Relaxed structures from a DFT study of Bi on Hf's site in HfSiO4 (I41/amd)

They can include metastable forms and reference structures, such as a clean host or a free molecule. Learned potentials proposed many of the starting structures, and made any amorphous part.

A periodic cell (BiHf15O64Si16, charge +1), relaxed in r2SCAN:
96
Lattice="6.5812 -6.5812 5.9708 6.5812 6.5812 5.9708 -6.5812 -6.5812 5.9708" pbc="T T T"
O -1.217 -1.647 2.652
O 1.217 -1.646 2.654
Si 0 -1.646 3.731
Hf 3.29 1.646 3.728
O 3.3 -2.863 4.141
O 3.3 -0.428 4.142
O 0 -2.863 4.809
O 0 -0.43 4.81
Hf -0.001 -4.931 5.235
Si 3.272 -1.646 5.205
O -4.511 -4.934 5.635
O -2.076 -4.933 5.638
O 2.077 -4.933 5.637
O 4.511 -4.935 5.634
O 2.077 1.641 5.637
O 4.511 1.643 5.634
O 2.076 -1.646 6.3
O 4.471 -1.646 6.338
Si -3.293 -4.935 6.717
Si 3.293 -4.934 6.716
Hf -0.001 -1.645 6.708
Bi 6.583 -1.648 6.718
Si 3.293 1.642 6.716
Hf 6.583 4.937 6.726
O 0.001 -6.154 7.132
O 6.581 -6.151 7.134
O 6.582 -3.756 7.096
O 0.001 -3.715 7.13
O 6.581 0.464 7.095
O 6.581 2.859 7.134
O -3.293 -6.152 7.795
O 3.294 -6.151 7.795
O -3.292 -3.716 7.798
O 3.292 -3.717 7.798
O 3.293 0.425 7.797
O 3.295 2.858 7.796
Hf -3.296 -8.228 8.196
Hf 3.296 -8.227 8.199
Si 6.582 -4.955 8.228
Si 0 -4.935 8.204
Hf 3.255 -1.647 8.231
Si 6.582 1.663 8.228
O -1.22 -8.227 8.615
O 1.22 -8.227 8.614
O -1.21 -1.647 8.621
O 1.21 -1.647 8.62
O 5.358 -1.645 8.637
O 7.804 -1.645 8.637
O -1.213 -4.933 9.288
O 1.214 -4.933 9.287
O 5.364 -4.928 9.291
O 7.799 -4.929 9.292
O 5.364 1.635 9.291
O 7.799 1.635 9.292
Si 0 -8.228 9.673
Hf 3.291 -4.935 9.704
Si 0 -1.646 9.701
Si 6.581 -1.646 9.729
Hf 3.289 1.642 9.704
Hf 9.875 1.643 9.699
O 3.283 -9.445 10.111
O 3.282 -7.009 10.112
O 3.286 -2.86 10.115
O 9.877 -2.859 10.115
O 3.287 -0.432 10.115
O 9.877 -0.433 10.116
O -0.001 -9.45 10.766
O 0 -7.006 10.767
O -0.001 -2.856 10.783
O 6.582 -2.866 10.789
O 0 -0.437 10.783
O 6.582 -0.427 10.789
Hf 0.002 -11.555 11.175
Si 3.309 -8.227 11.175
Hf 0.003 -4.901 11.174
Hf 6.58 -4.942 11.206
Si 3.289 -1.646 11.198
Si 9.875 -1.646 11.199
O 2.071 -4.939 11.606
O 4.506 -4.94 11.609
O 2.11 -8.228 12.307
O 4.505 -8.228 12.269
O 2.07 -1.647 12.273
O 4.507 -1.646 12.271
O 8.656 -1.646 12.272
O 11.094 -1.647 12.274
Si 3.289 -4.939 12.688
Hf 6.58 -1.648 12.687
O 6.582 -6.157 13.1
O 6.582 -3.721 13.103
O 3.288 -6.158 13.768
O 3.287 -3.722 13.766
Hf 3.326 -8.228 14.198
Si 6.581 -4.939 14.176
O 5.368 -4.942 15.26
O 7.795 -4.941 15.259

A periodic cell (BiHf15O64Si16, charge -1), relaxed in r2SCAN:
96
Lattice="6.5812 -6.5812 5.9708 6.5812 6.5812 5.9708 -6.5812 -6.5812 5.9708" pbc="T T T"
O -1.225 -1.644 2.667
O 1.225 -1.644 2.667
Si 0 -1.641 3.733
Hf 3.295 1.655 3.734
O 3.278 -2.857 4.133
O 3.27 -0.421 4.131
O -0.001 -2.865 4.8
O 0 -0.414 4.796
Hf 0 -4.925 5.239
Si 3.214 -1.638 5.207
O -4.504 -4.932 5.63
O -2.074 -4.922 5.645
O 2.074 -4.922 5.645
O 4.504 -4.933 5.63
O 2.073 1.646 5.646
O 4.504 1.652 5.631
O 1.99 -1.641 6.269
O 4.344 -1.632 6.347
Si -3.295 -4.924 6.717
Si 3.295 -4.924 6.717
Hf 0.001 -1.639 6.723
Bi 6.581 -1.641 6.717
Si 3.295 1.647 6.718
Hf 6.581 4.938 6.713
O 0 -6.142 7.146
O 6.582 -3.879 7.085
O 0 -3.712 7.127
O 6.586 0.594 7.089
O 6.582 -6.234 7.17
O 6.581 2.949 7.164
O -3.298 -6.145 7.79
O 3.297 -6.146 7.79
O -3.29 -3.715 7.805
O 3.29 -3.715 7.804
O 3.287 0.439 7.806
O 3.297 2.869 7.79
Hf -3.297 -8.22 8.197
Hf 3.297 -8.219 8.197
Si 6.581 -5.008 8.227
Si 0 -4.92 8.214
Hf 3.283 -1.637 8.217
Si 6.582 1.724 8.227
O -1.228 -8.218 8.581
O 1.228 -8.218 8.581
O -1.215 -1.638 8.629
O 1.217 -1.638 8.628
O 5.287 -1.639 8.793
O 7.877 -1.639 8.794
O -1.228 -4.892 9.274
O 1.228 -4.891 9.275
O 5.364 -4.944 9.303
O 7.799 -4.943 9.303
O 5.364 1.666 9.303
O 7.8 1.667 9.303
Si 0 -8.22 9.649
Hf 3.287 -4.926 9.702
Si 0.001 -1.639 9.704
Hf 3.288 1.648 9.702
Hf 9.876 1.648 9.704
Si 6.581 -1.639 9.757
O 3.303 -9.438 10.104
O 3.311 -7.002 10.102
O 3.252 -2.867 10.132
O 9.912 -2.867 10.132
O 3.252 -0.412 10.132
O 9.912 -0.411 10.132
O 0 -9.515 10.612
O 0 -6.928 10.616
O 0.001 -2.857 10.777
O 6.581 -2.867 10.826
O 0.001 -0.423 10.78
O 6.582 -0.412 10.826
Hf -0.001 -11.519 11.187
Si 3.368 -8.219 11.179
Hf -0.001 -4.923 11.19
Hf 6.582 -4.935 11.209
Si 3.282 -1.639 11.192
Si 9.882 -1.639 11.192
O 2.078 -4.928 11.601
O 4.509 -4.935 11.616
O 4.592 -8.222 12.24
O 2.238 -8.214 12.319
O 2.074 -1.639 12.282
O 4.504 -1.639 12.26
O 8.658 -1.639 12.259
O 11.089 -1.638 12.282
Si 3.287 -4.934 12.688
Hf 6.581 -1.637 12.688
O 6.582 -6.146 13.094
O 6.582 -3.715 13.12
O 3.294 -6.142 13.776
O 3.285 -3.712 13.761
Hf 3.3 -8.219 14.188
Si 6.582 -4.939 14.185
O 5.354 -4.97 15.245
O 7.809 -4.97 15.245

A periodic cell (BiHf15O64Si16, atomic moments summing to 0.9 μB), relaxed in r2SCAN:
96
Lattice="6.5812 -6.5812 5.9708 6.5812 6.5812 5.9708 -6.5812 -6.5812 5.9708" pbc="T T T"
O -1.22 -1.644 2.658
O 1.221 -1.644 2.658
Si 0 -1.644 3.731
Hf 3.296 1.65 3.732
O 3.285 -2.862 4.135
O 3.285 -0.425 4.135
O 0 -2.864 4.805
O 0 -0.423 4.803
Hf 0 -4.929 5.237
Si 3.24 -1.643 5.204
O -4.507 -4.936 5.631
O -2.074 -4.929 5.641
O 2.075 -4.929 5.64
O 4.509 -4.935 5.632
O 2.075 1.642 5.641
O 4.509 1.647 5.633
O 2.031 -1.643 6.284
O 4.398 -1.643 6.344
Si -3.294 -4.931 6.716
Si 3.295 -4.931 6.716
Hf 0 -1.644 6.716
Bi 6.581 -1.643 6.717
Si 3.295 1.644 6.717
Hf 6.581 4.936 6.715
O 6.582 -6.195 7.147
O 0.001 -6.149 7.139
O 6.582 -3.829 7.087
O 0.001 -3.713 7.127
O 6.583 0.54 7.095
O 6.583 2.905 7.145
O -3.296 -6.151 7.792
O 3.297 -6.151 7.791
O -3.289 -3.718 7.802
O 3.29 -3.717 7.801
O 3.289 0.43 7.801
O 3.295 2.864 7.792
Hf -3.294 -8.225 8.196
Hf 3.296 -8.225 8.195
Si 6.582 -4.987 8.228
Si 0.001 -4.927 8.208
Hf 3.268 -1.644 8.225
Si 6.582 1.7 8.229
O -1.224 -8.224 8.593
O 1.226 -8.224 8.593
O -1.212 -1.642 8.624
O 1.214 -1.642 8.624
O 5.319 -1.645 8.722
O 7.846 -1.645 8.722
O -1.221 -4.912 9.28
O 1.222 -4.911 9.28
O 5.364 -4.94 9.297
O 7.801 -4.941 9.297
O 5.363 1.656 9.299
O 7.801 1.657 9.299
Si 0.001 -8.224 9.657
Hf 3.288 -4.932 9.7
Si 0 -1.644 9.702
Si 6.582 -1.643 9.745
Hf 3.29 1.645 9.701
Hf 9.875 1.644 9.702
O 3.297 -9.443 10.106
O 3.298 -7.006 10.106
O 3.267 -2.865 10.124
O 9.896 -2.865 10.123
O 3.269 -0.422 10.123
O 9.895 -0.422 10.124
O 0.001 -9.489 10.679
O 0.001 -6.962 10.682
O 0.001 -2.858 10.779
O 6.582 -2.868 10.809
O 0.001 -0.431 10.78
O 6.582 -0.418 10.808
Hf 0 -11.539 11.177
Si 3.342 -8.224 11.175
Hf -0.001 -4.912 11.178
Hf 6.582 -4.939 11.208
Si 3.285 -1.644 11.195
Si 9.879 -1.644 11.195
O 2.074 -4.934 11.603
O 4.507 -4.939 11.611
O 2.184 -8.224 12.316
O 4.55 -8.224 12.256
O 2.071 -1.643 12.277
O 4.506 -1.644 12.264
O 8.657 -1.644 12.264
O 11.093 -1.643 12.277
Si 3.288 -4.937 12.687
Hf 6.582 -1.643 12.686
O 6.582 -6.154 13.097
O 6.581 -3.719 13.11
O 3.292 -6.15 13.772
O 3.286 -3.718 13.763
Hf 3.316 -8.225 14.197
Si 6.582 -4.94 14.178
O 5.361 -4.957 15.251
O 7.803 -4.957 15.251

A periodic cell (BiHf41O168Si42, charge +1), relaxed in r2SCAN:
252
Lattice="-13.1625 0 5.9708 -6.5812 -13.1625 0 3.2906 3.2906 14.927" pbc="T T T"
O -4.464 -8.227 0.371
Si -3.294 -4.939 0.746
O -6.58 -10.345 1.124
O -6.581 -12.734 1.158
O -9.869 -12.73 1.827
O -3.291 -6.156 1.828
O -3.293 -3.723 1.826
Hf -3.29 -1.645 2.239
Si -6.58 -11.542 2.257
Si -6.582 -4.91 2.256
O -5.366 -1.643 2.649
O -1.214 -1.647 2.648
O -7.806 -8.227 2.673
O -5.355 -8.226 2.673
O -11.946 -11.512 3.321
O -7.798 -11.511 3.321
O -7.799 -4.941 3.321
O -5.364 -4.941 3.32
Hf -9.877 -11.522 3.737
Hf -9.879 -4.931 3.736
Hf -3.285 -4.931 3.734
Si -6.581 -1.643 3.731
Si -6.58 -8.227 3.764
O -9.872 -9.44 4.147
O -9.873 -7.012 4.147
O -3.286 -7.012 4.147
O -9.87 -2.863 4.144
O -3.29 -2.861 4.142
O -3.29 -0.428 4.142
O -13.169 -9.444 4.816
O -6.579 -9.447 4.824
O -13.169 -7.015 4.815
O -6.58 -7.007 4.823
O -6.582 -2.862 4.807
O -6.582 -0.428 4.812
O 0 -0.428 4.808
Hf -13.162 -11.52 5.228
Hf -6.58 -11.525 5.243
Si -9.867 -8.226 5.231
Hf -13.164 -4.942 5.225
Hf -6.582 -4.928 5.24
Si -9.872 -1.647 5.225
Si -3.29 -1.645 5.223
O -17.672 -11.518 5.635
O -15.24 -11.515 5.637
O -11.088 -11.514 5.638
O -8.655 -11.515 5.637
O -11.091 -4.94 5.637
O -8.657 -4.937 5.637
O -4.507 -4.936 5.635
O -2.074 -4.936 5.634
O -15.238 -8.227 6.306
O -11.084 -8.227 6.307
O -8.65 -8.226 6.307
O -4.506 -8.227 6.305
O -11.089 -1.648 6.304
O -8.656 -1.644 6.304
O -4.508 -1.644 6.301
O -2.074 -1.644 6.302
Si -16.455 -11.516 6.718
Si -9.871 -11.514 6.718
Hf -13.146 -8.23 6.721
Hf -6.577 -8.227 6.74
Si -9.873 -4.937 6.717
Si -3.291 -4.936 6.713
Hf -13.161 -1.665 6.719
Hf -6.581 -1.643 6.718
O -13.161 -10.299 7.131
O -6.579 -10.302 7.135
O -13.163 -6.159 7.131
O -6.582 -6.151 7.133
O -13.164 -3.727 7.13
O -6.583 -3.718 7.128
O -6.581 0.431 7.129
O 0.002 0.427 7.131
O -16.453 -10.298 7.8
O -9.869 -10.298 7.798
O -9.872 -6.153 7.797
O -3.291 -6.153 7.793
O -9.874 -3.72 7.796
O -3.291 -3.719 7.793
O -9.874 0.432 7.799
O -3.291 0.431 7.796
Si -13.16 -11.516 8.211
Hf -16.407 -8.227 8.238
Hf -9.864 -8.226 8.218
Hf -3.286 -8.229 8.21
Si -13.162 -4.943 8.211
Si -6.584 -4.933 8.209
Hf -9.869 -1.647 8.21
Hf -3.29 -1.642 8.203
Si 0.002 1.643 8.213
O -14.362 -8.229 8.626
O -11.936 -8.227 8.624
O -7.792 -8.226 8.627
O -5.36 -8.226 8.627
O -11.947 -1.647 8.619
O -7.796 -1.643 8.621
O -5.364 -1.643 8.621
O -1.216 -1.646 8.621
O -18.526 -11.513 9.293
O -14.377 -11.515 9.29
O -11.944 -11.515 9.29
O -14.379 -4.94 9.289
O -11.947 -4.939 9.29
O -7.799 -4.933 9.289
O -5.367 -4.933 9.286
O -1.214 1.643 9.291
O 1.218 1.643 9.291
Hf -16.445 -11.523 9.708
Hf -9.87 -11.514 9.7
Si -13.146 -8.227 9.708
Si -6.576 -8.226 9.707
Hf -9.874 -4.934 9.7
Hf -3.294 -4.935 9.679
Si -13.162 -1.648 9.702
Si -6.58 -1.643 9.701
Si -0.001 -1.647 9.701
O -16.448 -9.442 10.118
O -9.868 -9.44 10.118
O -9.868 -7.007 10.117
O -3.289 -7.009 10.115
O -9.872 -2.862 10.114
O -3.291 -2.862 10.113
O -9.872 -0.429 10.115
O -3.29 -0.427 10.11
O -13.155 -9.443 10.785
O -6.578 -9.443 10.785
O -13.156 -7.01 10.783
O -6.578 -7.009 10.784
O -13.162 -2.862 10.782
O -6.58 -2.86 10.781
O -6.58 -0.427 10.782
O 0 -0.43 10.782
Si -16.449 -8.227 11.202
Si -9.869 -8.223 11.197
Si -3.289 -8.229 11.189
Hf -13.162 -4.936 11.194
Hf -6.589 -4.934 11.18
Si -9.873 -1.646 11.195
Si -3.291 -1.643 11.186
Hf -6.579 1.646 11.196
Hf 0.002 1.644 11.194
O -17.667 -11.518 11.609
O -15.234 -11.517 11.608
O -11.088 -4.934 11.606
O -8.654 -4.933 11.611
O -4.512 -4.935 11.596
O -2.075 -4.936 11.596
O 2.075 1.638 11.607
O -4.505 1.652 11.607
O -2.071 1.653 11.608
O -15.234 -8.227 12.279
O -11.085 -8.222 12.277
O -8.653 -8.221 12.278
O -4.504 -8.23 12.274
O -11.088 -1.646 12.275
O -8.656 -1.646 12.275
O -4.505 -1.641 12.271
O -2.077 -1.641 12.272
Hf -13.158 -8.227 12.691
Hf -6.584 -8.232 12.686
Si -9.874 -4.932 12.686
Si -3.294 -4.936 12.657
Hf -13.162 -1.647 12.688
Hf -6.586 -1.638 12.682
Hf 0.003 -1.639 12.682
Si -9.869 1.645 12.688
Si -3.288 1.663 12.683
O -13.16 -10.3 13.102
O -6.578 -10.301 13.103
O -13.162 -6.153 13.099
O -6.576 -6.152 13.1
O -13.162 -3.72 13.098
O -6.576 -3.718 13.098
O -6.578 0.429 13.101
O -0.001 0.428 13.101
O -3.291 -6.162 13.747
O -3.291 -3.709 13.747
O -16.451 -10.301 13.767
O -9.869 -10.29 13.77
O -9.872 -6.146 13.769
O -9.873 -3.719 13.769
O -9.868 0.429 13.769
O -3.288 0.447 13.765
Hf -3.29 -8.274 14.154
Hf -9.872 -8.219 14.181
Si -13.166 -4.937 14.176
Si -6.606 -4.935 14.163
Hf -9.873 -1.643 14.18
Hf -3.291 -1.598 14.152
Si -6.579 1.646 14.181
Si 0.001 1.645 14.182
O -14.376 -8.228 14.595
O -11.943 -8.224 14.596
O -7.795 -8.221 14.594
O -5.361 -8.226 14.592
O -11.946 -1.647 14.594
O -7.795 -1.65 14.592
O -5.362 -1.645 14.59
O -1.22 -1.645 14.59
O -14.382 -4.936 15.255
O -11.95 -4.936 15.257
O -7.798 -4.935 15.262
O -5.409 -4.935 15.298
O -7.794 1.643 15.262
O -5.361 1.646 15.261
O -1.216 1.648 15.261
O 1.218 1.642 15.261
Si -13.161 -8.227 15.674
Si -6.578 -8.223 15.674
Hf -9.889 -4.933 15.669
Bi -3.292 -4.936 15.673
Si -6.579 -1.648 15.672
Hf -9.87 1.642 15.671
Hf -3.29 1.666 15.674
O -3.291 -2.817 16.049
O -16.45 -9.445 16.084
O -9.87 -9.435 16.088
O -9.872 -7.003 16.088
O -9.873 -2.866 16.087
O -9.871 -0.433 16.086
O -3.29 -0.427 16.084
O -13.161 -9.444 16.754
O -13.164 -7.01 16.754
O -6.581 -7.007 16.757
O -13.165 -2.864 16.752
O -6.582 -2.866 16.755
O -6.578 -0.433 16.755
Hf -13.166 -4.937 17.148
Si -9.872 -8.219 17.169
Hf -6.626 -4.936 17.193
Si -9.873 -1.649 17.165
Hf -6.581 1.644 17.164
O -11.1 -4.937 17.581
O -8.672 -4.937 17.581
O -8.654 1.637 17.578
O -4.505 1.647 17.576
O -15.238 -8.231 18.245
O -11.088 -8.224 18.248
O -11.089 -1.651 18.246
O -8.657 -1.652 18.246
Hf -13.159 -8.235 18.655
Si -9.887 -4.939 18.663
Si -9.871 1.628 18.654
O -13.171 -6.154 19.07
O -13.171 -3.719 19.069
O -6.582 2.86 19.072
O -9.872 0.418 19.739
O -9.872 2.844 19.737
Si -13.141 -4.936 20.135
O -11.95 -1.65 20.562

A periodic cell (BiHf41O168Si42, charge -1), relaxed in r2SCAN:
252
Lattice="-13.1625 0 5.9708 -6.5812 -13.1625 0 3.2906 3.2906 14.927" pbc="T T T"
O -4.326 -8.227 0.383
Si -3.292 -4.937 0.747
O -6.58 -10.483 1.112
O -6.58 -12.852 1.197
O -9.861 -12.737 1.822
O -3.278 -6.144 1.84
O -3.3 -3.717 1.823
Si -6.58 -11.618 2.248
Si -6.583 -4.835 2.247
Hf -3.29 -1.645 2.24
O -1.222 -1.684 2.662
O -5.358 -1.605 2.662
O -7.866 -8.227 2.812
O -5.287 -8.228 2.812
O -7.793 -11.553 3.333
O -11.945 -11.52 3.319
O -7.797 -4.898 3.331
O -5.369 -4.899 3.331
Hf -9.87 -11.515 3.734
Hf -9.874 -4.938 3.733
Hf -3.295 -4.938 3.734
Si -6.579 -1.624 3.734
Si -6.576 -8.227 3.784
O -9.87 -2.862 4.142
O -3.294 -2.863 4.147
O -3.285 -0.428 4.147
O -9.903 -9.454 4.165
O -9.903 -6.999 4.165
O -3.247 -7 4.167
O -13.127 -9.448 4.804
O -13.127 -7.007 4.803
O -6.58 -2.846 4.81
O -6.581 -0.417 4.822
O -0.003 -0.445 4.811
O -6.575 -9.453 4.859
O -6.576 -7.002 4.858
Hf -13.159 -11.511 5.228
Hf -6.579 -11.521 5.233
Si -9.863 -8.227 5.226
Hf -13.162 -4.949 5.222
Hf -6.584 -4.933 5.231
Si -9.872 -1.649 5.224
Si -3.291 -1.645 5.224
O -17.658 -11.531 5.625
O -15.23 -11.512 5.645
O -11.087 -11.526 5.641
O -8.653 -11.515 5.643
O -11.091 -4.927 5.641
O -8.658 -4.934 5.642
O -4.51 -4.936 5.641
O -2.076 -4.927 5.643
O -15.12 -8.229 6.268
O -11.066 -8.228 6.322
O -8.647 -8.227 6.306
O -4.495 -8.228 6.308
O -11.086 -1.664 6.304
O -8.655 -1.646 6.303
O -4.508 -1.642 6.303
O -2.075 -1.647 6.304
Si -16.452 -11.519 6.718
Si -9.87 -11.517 6.718
Hf -13.123 -8.233 6.727
Hf -6.573 -8.227 6.729
Si -9.874 -4.937 6.719
Si -3.295 -4.935 6.718
Hf -13.164 -1.686 6.71
Hf -6.583 -1.641 6.714
O -13.145 -10.306 7.135
O -6.579 -10.305 7.147
O -13.149 -6.166 7.135
O -6.59 -6.15 7.143
O -13.166 -3.743 7.129
O -6.592 -3.715 7.126
O -6.582 0.427 7.137
O 0.002 0.424 7.13
O -16.439 -10.313 7.812
O -9.868 -10.302 7.801
O -9.873 -6.153 7.798
O -3.294 -6.153 7.794
O -9.872 -3.723 7.801
O -3.298 -3.716 7.794
O -9.876 0.422 7.793
O -3.29 0.429 7.795
Si -13.159 -11.52 8.214
Hf -16.437 -8.228 8.218
Hf -9.86 -8.227 8.213
Hf -3.286 -8.229 8.21
Si -13.164 -4.952 8.213
Si -6.592 -4.929 8.209
Hf -9.876 -1.648 8.21
Hf -3.293 -1.643 8.209
Si 0.002 1.638 8.214
O -14.362 -8.233 8.625
O -11.928 -8.232 8.641
O -7.794 -8.227 8.626
O -5.36 -8.23 8.626
O -11.941 -1.685 8.635
O -7.8 -1.646 8.62
O -5.368 -1.642 8.62
O -1.218 -1.643 8.62
O -18.528 -11.556 9.303
O -14.375 -11.522 9.293
O -11.942 -11.518 9.292
O -14.379 -4.94 9.292
O -11.947 -4.944 9.289
O -7.805 -4.929 9.293
O -5.372 -4.926 9.277
O -1.215 1.634 9.292
O 1.219 1.638 9.292
Hf -16.452 -11.516 9.705
Si -13.154 -8.232 9.708
Si -6.577 -8.229 9.704
Hf -9.877 -4.936 9.705
Hf -3.3 -4.935 9.692
Si -13.164 -1.665 9.704
Si -6.585 -1.643 9.699
Si -0.002 -1.644 9.7
Hf -3.287 1.646 9.702
O -16.409 -9.456 10.138
O -9.862 -9.443 10.118
O -9.865 -7.009 10.118
O -3.291 -7.018 10.113
O -9.869 -2.863 10.12
O -3.294 -2.852 10.111
O -9.869 -0.431 10.113
O -3.292 -0.423 10.102
O -13.158 -9.448 10.787
O -6.589 -9.448 10.778
O -13.16 -7.015 10.785
O -6.579 -7.011 10.777
O -13.164 -2.874 10.79
O -6.585 -2.858 10.777
O -6.591 -0.425 10.777
O 0.009 -0.427 10.778
Si -16.438 -8.228 11.2
Si -9.868 -8.225 11.196
Si -3.29 -8.238 11.191
Hf -13.17 -4.942 11.194
Hf -6.587 -4.934 11.187
Si -9.872 -1.644 11.195
Si -3.292 -1.633 11.191
Hf -6.581 1.643 11.197
Hf 0.002 1.643 11.196
O -17.667 -11.522 11.612
O -15.232 -11.529 11.613
O -11.102 -4.936 11.598
O -8.672 -4.935 11.609
O -4.52 -4.934 11.562
O -2.072 -4.935 11.562
O -2.073 1.649 11.606
O 2.077 1.642 11.606
O -4.506 1.65 11.606
O -4.517 -8.27 12.253
O -15.228 -8.228 12.289
O -11.088 -8.227 12.27
O -8.654 -8.221 12.277
O -11.091 -1.639 12.27
O -8.658 -1.641 12.276
O -4.519 -1.602 12.254
O -2.066 -1.603 12.254
Si -3.296 -4.935 12.637
Hf -13.16 -8.229 12.691
Hf -6.577 -8.226 12.686
Si -9.894 -4.932 12.684
Hf -13.164 -1.65 12.685
Hf -6.58 -1.644 12.684
Hf -0.004 -1.646 12.685
Si -9.869 1.641 12.688
Si -3.289 1.655 12.685
O -13.162 -10.3 13.102
O -6.585 -10.302 13.098
O -13.165 -6.154 13.098
O -6.616 -6.149 13.086
O -13.164 -3.721 13.1
O -6.618 -3.72 13.085
O -6.585 0.432 13.1
O 0.005 0.43 13.097
O -3.294 -6.227 13.608
O -3.294 -3.644 13.608
O -16.45 -10.304 13.765
O -9.872 -10.283 13.756
O -9.913 -6.153 13.755
O -9.914 -3.71 13.754
O -9.872 0.427 13.77
O -3.289 0.446 13.767
Hf -9.872 -8.212 14.179
Hf -3.29 -8.242 14.173
Si -13.176 -4.937 14.175
Si -6.68 -4.934 14.169
Hf -9.876 -1.647 14.18
Hf -3.292 -1.63 14.173
Si -6.582 1.647 14.181
Si 0 1.645 14.179
O -14.376 -8.231 14.597
O -11.946 -8.226 14.591
O -7.803 -8.218 14.599
O -5.375 -8.24 14.579
O -11.95 -1.643 14.589
O -7.805 -1.65 14.597
O -5.377 -1.631 14.579
O -1.207 -1.632 14.58
O -14.394 -4.936 15.242
O -7.915 -4.933 15.216
O -11.968 -4.936 15.263
O -5.544 -4.933 15.304
O -7.798 1.644 15.259
O 1.215 1.629 15.258
O -5.366 1.659 15.259
O -1.215 1.661 15.258
Si -13.16 -8.228 15.674
Si -6.58 -8.225 15.673
Hf -9.908 -4.929 15.68
Bi -3.289 -4.936 15.674
Si -6.582 -1.644 15.672
Hf -9.87 1.645 15.671
Hf -3.289 1.686 15.667
O -3.292 -2.68 16.039
O -16.45 -9.449 16.073
O -9.874 -9.419 16.084
O -9.886 -6.999 16.09
O -9.888 -2.855 16.086
O -9.875 -0.426 16.087
O -3.292 -0.31 16.123
O -13.163 -7.01 16.749
O -13.167 -2.861 16.747
O -6.575 -0.422 16.746
O -13.152 -9.444 16.752
O -6.592 -7.019 16.764
O -6.594 -2.85 16.765
Si -9.874 -8.212 17.171
Hf -13.172 -4.936 17.16
Hf -6.589 -4.935 17.17
Si -9.876 -1.642 17.167
Hf -6.576 1.647 17.167
O -11.089 -4.933 17.59
O -8.657 -4.933 17.57
O -8.652 1.641 17.576
O -4.51 1.685 17.59
O -15.226 -8.268 18.226
O -11.091 -1.647 18.247
O -8.657 -1.638 18.242
O -11.089 -8.221 18.25
Hf -13.165 -8.227 18.659
Si -9.859 -4.936 18.658
Si -9.869 1.637 18.655
O -13.133 -6.151 19.061
O -13.132 -3.722 19.06
O -6.581 2.861 19.075
O -9.871 0.413 19.728
O -9.87 2.846 19.738
Si -13.064 -4.936 20.144
O -11.941 -1.654 20.569
